Crystal record: EuGeS3 (P-1)

The starting structure is Materials Project mp-581575.

VASP relaxed the atoms and the lattice in PBE+U, with PBE PAW potentials (S, Ge_d, Eu), a 520 eV cutoff, Gaussian smearing of 0.05 eV, U = 6 eV on Eu f and 3×3×2 k-points along the computed cell's own vectors. The spins are collinear and spin–orbit coupling is left out, so no moment has an orbital part. An atom's moment is the part within a sphere round it, so the atoms' moments needn't add up to the cell's. In a test, a search of spin orders like the one below ended with antiparallel spins for three in four known antiferromagnets, and with parallel ones for seven in eight ferromagnets.

Computing times, on virtual CPUs of a shared Intel Xeon server
Method | k-points | Work | Runs | Total CPU time
PBE+U (VASP) | 3×3×2 | 1 cell of 30 atoms, relaxed | 5 | 29 h
A total includes any relaxation, mostly from another method's geometry, and further runs for band edges, spin states, other properties or references, whose cells and meshes can differ.

The PBE+U formation energy is against the pure elements, each relaxed by the same method. It includes the fitted corrections of Wang et al. (2021) that the Materials Project uses: −0.503 eV for each S. In a test on known compounds, such values lay typically 0.05 eV per atom from measured enthalpies, and over 0.18 in one case of ten. It doesn't show whether the crystal is stable against other compounds.

The crystal is triclinic (P-1). Its 30-atom cell in JSON:
{"lattice_angstrom": [[8.5544, 0.0584, -0.0261], [2.2275, 8.3464, 0.0418], [1.9259, 3.9603, 11.1848]], "species": ["S", "S", "S", "S", "S", "S", "S", "S", "S", "S", "S", "S", "S", "S", "S", "S", "S", "S", "Ge", "Ge", "Ge", "Ge", "Ge", "Ge", "Eu", "Eu", "Eu", "Eu", "Eu", "Eu"], "fractional": [[0.3905, 0.9124, 0.4526], [0.2355, 0.5815, 0.9159], [0.986, 0.1752, 0.36], [0.657, 0.6133, 0.7648], [0.1168, 0.6572, 0.4094], [0.8903, 0.8804, 0.9276], [0.3679, 0.4684, 0.6425], [0.014, 0.8248, 0.64], [0.6321, 0.5316, 0.3575], [0.1097, 0.1196, 0.0724], [0.6095, 0.0876, 0.5474], [0.2269, 0.0508, 0.7654], [0.5477, 0.2132, 0.9169], [0.4523, 0.7868, 0.0831], [0.7645, 0.4185, 0.0841], [0.7731, 0.9492, 0.2346], [0.8832, 0.3428, 0.5906], [0.343, 0.3867, 0.2352], [0.1028, 0.8411, 0.8018], [0.7667, 0.2702, 0.4724], [0.8972, 0.1589, 0.1982], [0.2333, 0.7298, 0.5276], [0.4546, 0.4813, 0.8077], [0.5454, 0.5187, 0.1923], [0.7522, 0.7394, 0.4984], [0.5747, 0.9316, 0.821], [0.2478, 0.2606, 0.5016], [0.1073, 0.7488, 0.1397], [0.8927, 0.2512, 0.8603], [0.4253, 0.0684, 0.179]]}

Spin moments in μB, in the same order of atoms:
PBE+U: −0.02 0.00 0.00 −0.02 −0.02 −0.02 0.00 0.00 0.00 −0.02 −0.02 −0.02 −0.02 −0.02 0.00 −0.02 −0.02 −0.02 0.00 0.00 0.00 0.00 0.00 0.00 6.73 6.73 6.73 6.74 6.74 6.73

Property | Method and value
Net spin moment of the 30-atom cell | PBE+U gives 42.00 μB
Formation energy | PBE+U gives −1.374 eV/atom
Volume | PBE+U gives 26.53 Å³ per atom

In PBE+U the state given has parallel spins, and a gap at the computed k-points. Its spins started with sizes of 7 μB on Eu. The crystal was first relaxed from a start with parallel spins, and two other patterns of signs were then tried at that geometry. The first state is the one given. The nearest other had antiparallel spins that don't cancel, with a net moment of 28.00 μB for this cell, and lay within 1 meV per atom of Eu of it, above or below. So small a difference leaves the true order open. The relaxation kept the symmetry of the atoms and their starting spins. Any distortions of under 0.02 Å were then averaged out.